Orthorhombic TaNbRu4Co2 from first principles

The starting structure is that of NbRu3 (Pm-3m), with 1/3 of the Ru replaced by Co and 1/2 of the Nb replaced by Ta in one ordered arrangement.

How was it computed?
The geometry is from r2SCAN (VASP, 450 eV cutoff) under symmetry constraints. Single-point runs followed with RPA@r2SCAN (VASP). Values from PBEsol (VASP) follow a separate relaxation.

Computing times, on virtual CPUs of a shared Intel Xeon server
Method | k-points | One run
r2SCAN (VASP) | 9×9×5 | not given
r2SCAN (GPAW) | 9×9×5 | 9.1 min on 8 CPUs
PBEsol (VASP) | 9×9×5 | not given
TM (VASP) | 9×9×5 | not given
RPA@r2SCAN (VASP) | n/a | not given
One run is the wall time to compute the 8-atom cell from scratch, at fixed geometry with those k-points, plus any analysis of its bands, orbitals and charges, which differs between methods. The RPA's time for a cell covers about twenty starts of its program, on the primitive cell and several k-meshes, which count as one run.

The properties listed below are for a state with no moment on Co. The RPA's numerical error is about 5 meV per atom in a crystal with a clear gap and 15 in one without, or at times three times that, so it doesn't resolve smaller differences. Its formation energies count from magnetic elements whose own energies can be 0.1 to 0.2 eV per atom off. The density of states is a broadened average over interpolated bands, and can be 20% or more from the value at the Fermi level itself.

Where are the atoms?
{"space_group": "Pmm2 (No. 25)", "abc_angstrom": [3.791, 3.826, 7.538], "angles": [90, 90, 90], "sites": [["Co", "1d", 0.5, 0.5, 0.006], ["Co", "1c", 0.5, 0, 0.2436], ["Nb", "1a", 0, 0, 0.0061], ["Ru", "1c", 0.5, 0, 0.757], ["Ru", "1b", 0, 0.5, 0.7572], ["Ru", "1d", 0.5, 0.5, 0.4907], ["Ru", "1b", 0, 0.5, 0.2443], ["Ta", "1a", 0, 0, 0.4951]]}

What does the calculation predict?
Method | Formation energy (eV/atom) | Volume per atom (Å³) | Density of states at E_F (states/eV per atom)
r2SCAN | −0.117 | 13.67 | 1.03
PBEsol | −0.169 | 13.43 | 1.09
RPA@r2SCAN | −0.145 | n/a | n/a

It has no band gap in r2SCAN, and the states at the Fermi level are mainly Ru d and Co d.

What is known of its stability?
At 0 K, the machine-learned potential SevenNet-0 finds no imaginary vibration in a supercell of 32 atoms.